Tetragonal TaPd2Ni from first principles

TaPd2Ni was built from TaPt2Ni (I4/mmm) by replacing Pt by Pd.

Method
Structure relaxed by r2SCAN in the program VASP. Also run on that structure: RPA@r2SCAN (VASP). Relaxed separately: PBEsol (VASP) and the machine-learned potential SevenNet-0.

Computing times, on virtual CPUs of a shared Intel Xeon server
Method | k-points | One run
r2SCAN (VASP) | 13×13×13 | 3.8 min on 4 CPUs
PBEsol (VASP) | 13×13×13 | 2.1 min on 1 CPU
r2SCAN+rVV10 (VASP) | 13×13×13 | 3.9 min on 8 CPUs
RPA@r2SCAN (VASP) | n/a | 53 min on 16 CPUs
SevenNet-0 | n/a | under 1 s on 1 CPU
One run is the wall time to compute the 4-atom cell from scratch, at fixed geometry with those k-points, plus any analysis of its bands, orbitals and charges, which differs between methods. The RPA's time for a cell covers about twenty starts of its program, on the primitive cell and several k-meshes, which count as one run.

The properties listed below are for a state with no moment on Ni. The RPA's numerical error is about 5 meV per atom in a crystal with a clear gap and 15 in one without, or at times three times that, so it doesn't resolve smaller differences. Its formation energies count from magnetic elements whose own energies can be 0.1 to 0.2 eV per atom off. Optical values are for the mean permittivity over polarisations, from direct transitions, broadened by 0.1 eV or more, and lack excitons, local fields and phonons. They have a k-mesh of their own (24×24×24), which can leave them a few per cent off. Free electrons have Gaussian fillings of 0.2 eV here, and an assumed damping of 0.1 eV. In tests on known metals, the reflectance of orange or red light was typically 5 points off, but up to 30 in coloured ones such as copper and gold. In tests on known crystals, the index and extinction at 193 nm were typically 0.1 off, and at times 0.6.

Properties
Formation energy (eV/atom): r2SCAN gives −0.397, PBEsol gives −0.442, RPA@r2SCAN gives −0.419, SevenNet-0 gives −0.423
Volume per atom (Å³): r2SCAN gives 14.25, PBEsol gives 13.99, SevenNet-0 gives 14.58
Reflectance at 589 nm (%): r2SCAN gives 56.7, PBEsol gives 57.3
Refractive index at 589 nm: r2SCAN gives 4.96, PBEsol gives 4.96
Extinction coefficient at 193 nm: r2SCAN gives 2.39, PBEsol gives 2.37
Bulk modulus (GPa): SevenNet-0 gives 197

It has no band gap in r2SCAN.

Stability
At 0 K, SevenNet-0 finds no imaginary vibration in a supercell of 32 atoms.

Structure
data_TaPd2Ni
_symmetry_space_group_name_H-M 'I4/mmm'
_symmetry_Int_Tables_number 139
_cell_length_a 3.8
_cell_length_b 3.8
_cell_length_c 7.896
_cell_angle_alpha 90
_cell_angle_beta 90
_cell_angle_gamma 90
loop_
_atom_site_label
_atom_site_fract_x
_atom_site_fract_y
_atom_site_fract_z
Ni1 0 0 0.5
Ta1 0 0 0
Pd1 0 0.5 0.25